Relaxed structures: Ti2Pd

In Ti2Pd, every Pd atom was replaced by Rh, Pt or Au. Each began in the structure of Ti2Pd, and the atoms and the lattice relaxed within its symmetry.

Ti2Pd (I4/mmm), relaxed in PBEsol (VASP):
{"group": "I4/mmm", "cell": {"a": 3.085, "c": 9.781}, "sites": [["Pd", "2a", 0, 0, 0], ["Ti", "4e", 0, 0, 0.3358]]}

Ti2Pd (I4/mmm), relaxed in rMS-RPBEl (VASP):
{"group": "I4/mmm", "cell": {"a": 3.106, "c": 9.991}, "sites": [["Pd", "2a", 0, 0, 0], ["Ti", "4e", 0, 0, 0.3369]]}

Ti2Pd (I4/mmm), relaxed in HSE06 (VASP):
{"group": "I4/mmm", "cell": {"a": 3.06, "c": 10.132}, "sites": [["Pd", "2a", 0, 0, 0], ["Ti", "4e", 0, 0, 0.3347]]}

Ti2Rh (I4/mmm), relaxed in PBEsol (VASP):
{"group": "I4/mmm", "cell": {"a": 3.03, "c": 9.683}, "sites": [["Rh", "2a", 0, 0, 0], ["Ti", "4e", 0, 0, 0.3378]]}

Ti2Rh (I4/mmm), relaxed in rMS-RPBEl (VASP):
{"group": "I4/mmm", "cell": {"a": 3.053, "c": 9.879}, "sites": [["Rh", "2a", 0, 0, 0], ["Ti", "4e", 0, 0, 0.3387]]}

Ti2Pt (I4/mmm), relaxed in LDA (GPAW):
{"group": "I4/mmm", "cell": {"a": 3.108, "c": 9.361}, "sites": [["Pt", "2a", 0, 0, 0], ["Ti", "4e", 0, 0, 0.3355]]}

Ti2Pt (I4/mmm), relaxed in rMS-RPBEl (VASP):
{"group": "I4/mmm", "cell": {"a": 3.144, "c": 9.661}, "sites": [["Pt", "2a", 0, 0, 0], ["Ti", "4e", 0, 0, 0.3369]]}

Ti2Pt (I4/mmm), relaxed in HSE06 (VASP):
{"group": "I4/mmm", "cell": {"a": 3.09, "c": 9.864}, "sites": [["Pt", "2a", 0, 0, 0], ["Ti", "4e", 0, 0, 0.3349]]}

Ti2Au (I4/mmm), relaxed in PBEsol (VASP):
{"group": "I4/mmm", "cell": {"a": 2.985, "c": 11.137}, "sites": [["Au", "2a", 0, 0, 0], ["Ti", "4e", 0, 0, 0.3317]]}

Ti2Au (I4/mmm), relaxed in LDA (GPAW):
{"group": "I4/mmm", "cell": {"a": 2.965, "c": 11.014}, "sites": [["Au", "2a", 0, 0, 0], ["Ti", "4e", 0, 0, 0.3315]]}

Ti2Au (I4/mmm), relaxed in rMS-RPBEl (VASP):
{"group": "I4/mmm", "cell": {"a": 3.03, "c": 11.134}, "sites": [["Au", "2a", 0, 0, 0], ["Ti", "4e", 0, 0, 0.3331]]}
